Relaxed structures: SrMoO4

In SrMoO4, one Mo atom in 4 was replaced by Al or Sc. All runs used one cell of 24 atoms, in which the atoms and the lattice relaxed.

Al substituting for Mo in SrMoO4 (I41/a), 1 in 4, spin-polarized, relaxed in r2SCAN (VASP):
24
Lattice="-2.7055 -2.7023 -6.0134 2.7055 2.7023 -6.0134 5.414 -5.4077 0" pbc="T T T"
O 3.985 -4.671 -10.008
O 1.363 -0.742 -9.9
Mo 2.708 -5.407 -9.015
Sr 0.001 -2.703 -8.977
O 3.454 -1.334 -8.153
O 1.959 1.332 -8.153
O 3.444 -6.686 -8.024
O 1.972 -4.128 -8.024
O 4.716 -4.136 -7.014
O 0.773 -1.302 -6.962
Mo 0.011 -5.379 -6.013
Sr 2.744 -2.658 -6.018
Mo -0.01 -0.027 -6.013
Sr 2.669 2.656 -6.018
O 4.098 -6.183 -5.08
O 1.318 -4.631 -5.08
O 4.158 -0.696 -4.991
O 1.255 0.694 -4.991
O 4.136 -3.441 -3.995
O 1.344 -1.962 -3.886
Sr 2.708 -5.407 -3.049
Al 0.001 -2.703 -3.015
O 3.405 -3.976 -1
O 1.934 -1.402 -0.949

Al substituting for Mo in SrMoO4 (I41/a), 1 in 4, spin-polarized, relaxed in BEEF-vdW (VASP):
24
Lattice="-2.7449 -2.7428 -6.164 2.7449 2.7428 -6.164 5.492 -5.4878 0" pbc="T T T"
O 4.048 -4.773 -10.239
O 1.38 -0.735 -10.126
Mo 2.747 -5.487 -9.243
Sr 0.001 -2.743 -9.209
O 3.483 -1.359 -8.371
O 2.008 1.358 -8.371
O 3.459 -6.79 -8.251
O 2.034 -4.184 -8.251
O 4.817 -4.2 -7.167
O 0.751 -1.335 -7.112
Mo 0.006 -5.456 -6.163
Sr 2.779 -2.7 -6.167
Mo -0.005 -0.031 -6.163
Sr 2.712 2.699 -6.167
O 4.153 -6.237 -5.226
O 1.34 -4.737 -5.226
O 4.208 -0.679 -5.144
O 1.283 0.677 -5.144
O 4.19 -3.458 -4.075
O 1.366 -2.009 -3.962
Sr 2.747 -5.487 -3.118
Al 0.001 -2.743 -3.088
O 3.421 -4.032 -1.003
O 1.995 -1.409 -0.948

Sc substituting for Mo in SrMoO4 (I41/a), 1 in 4, spin-polarized, relaxed in r2SCAN (VASP):
24
Lattice="-2.7487 -2.7356 -5.9837 2.7487 2.7356 -5.9837 5.4841 -5.458 0" pbc="T T T"
O 1.274 -0.89 -10.032
O 4.016 -4.705 -9.937
Mo 2.739 -5.461 -8.954
Sr -0.003 -2.732 -8.934
O 3.492 -6.736 -7.967
O 1.986 -4.187 -7.967
O 3.643 -1.432 -7.968
O 1.847 1.439 -7.968
O 4.759 -4.234 -6.951
O 0.863 -1.257 -7.003
Mo -0.042 -5.411 -5.983
Sr 2.818 -2.717 -5.988
Sr 8.157 -2.735 -5.988
Mo 0.036 -0.054 -5.983
O 4.265 -6.324 -5.006
O 1.212 -4.599 -5.006
O 4.232 -0.714 -4.96
O 1.259 0.721 -4.96
O 4.21 -3.482 -3.953
O 1.468 -1.839 -4.049
Sr 2.739 -5.461 -3.033
Sc -0.003 -2.732 -3.032
O 3.467 -3.953 -0.968
O 1.879 -1.472 -1.02

Sc substituting for Mo in SrMoO4 (I41/a), 1 in 4, spin-polarized, relaxed in BEEF-vdW (VASP):
24
Lattice="-2.7927 -2.778 -6.139 2.7927 2.778 -6.139 5.5686 -5.5392 0" pbc="T T T"
O 1.28 -0.866 -10.257
O 4.081 -4.812 -10.181
Mo 2.78 -5.543 -9.193
Sr -0.004 -2.774 -9.177
O 3.506 -6.842 -8.202
O 2.054 -4.245 -8.202
O 3.66 -1.466 -8.205
O 1.917 1.475 -8.205
O 4.87 -4.292 -7.11
O 0.815 -1.305 -7.146
Mo -0.032 -5.487 -6.135
Sr 8.287 -2.787 -6.142
Sr 2.858 -2.744 -6.142
Mo 0.023 -0.06 -6.135
O 4.3 -6.372 -5.162
O 1.26 -4.715 -5.162
O 4.294 -0.676 -5.116
O 1.283 0.685 -5.116
O 1.505 -1.903 -4.118
O 4.272 -3.497 -4.042
Sr 2.78 -5.543 -3.097
Sc -0.004 -2.774 -3.114
O 3.483 -4.017 -0.971
O 1.969 -1.465 -1.007
